Crystal record: Ba2HfReO6 (P4/mmm)

This crystal was modelled from Ba2TiMnO6 (P4/mmm; itself made from SrTiO3 by substitution) by replacing Ti by Hf, then replacing Mn by Re.

How was it computed?
VASP relaxed the cell in PBE, with PBE PAW potentials (O, Ba_sv, Hf_pv, Re), a 520 eV cutoff, Gaussian smearing of 0.1 eV. A copy was also relaxed with the machine-learned potential SevenNet-l3i5.

Computing times, on virtual CPUs of a shared server
Method | k-points | One run
PBE (VASP) | 7×7×4 | not given
rSCAN (GPAW) | 7×7×4 | 2.6 min on 8 CPUs
SevenNet-l3i5 | n/a | under 1 s on 1 CPU
One run is the wall time to compute the 10-atom cell from scratch, at fixed geometry with those k-points, plus any analysis of its bands, orbitals and charges, which differs between methods.

The density of states is a broadened average over interpolated bands, and can be 20% or more from the value at the Fermi level itself.

What does the calculation predict?
Formation energy (eV/atom): PBE gives −2.658
Volume per atom (Å³): PBE gives 14.10, SevenNet-l3i5 gives 14.21
Bulk modulus (GPa): SevenNet-l3i5 gives 172
Density of states at E_F (states/eV per atom): PBE gives 0.27

It has no band gap in PBE, and the states at the Fermi level are mainly Re d.

What is known of its stability?
At 0 K, SevenNet-l3i5 finds no imaginary vibration in a supercell of 40 atoms.

Where are the atoms?
The crystal is tetragonal (P4/mmm). Its primitive cell in POSCAR format:
Ba2HfReO6
1.0
4.1068 0 0
0 4.1068 0
0 0 8.3577
O Hf Re Ba
6 1 1 2
Direct
0 0.5 0
0.5 0 0
0.5 0.5 0.7524
0 0.5 0.5
0.5 0 0.5
0.5 0.5 0.2476
0.5 0.5 0.5
0.5 0.5 0
0 0 0.7533
0 0 0.2467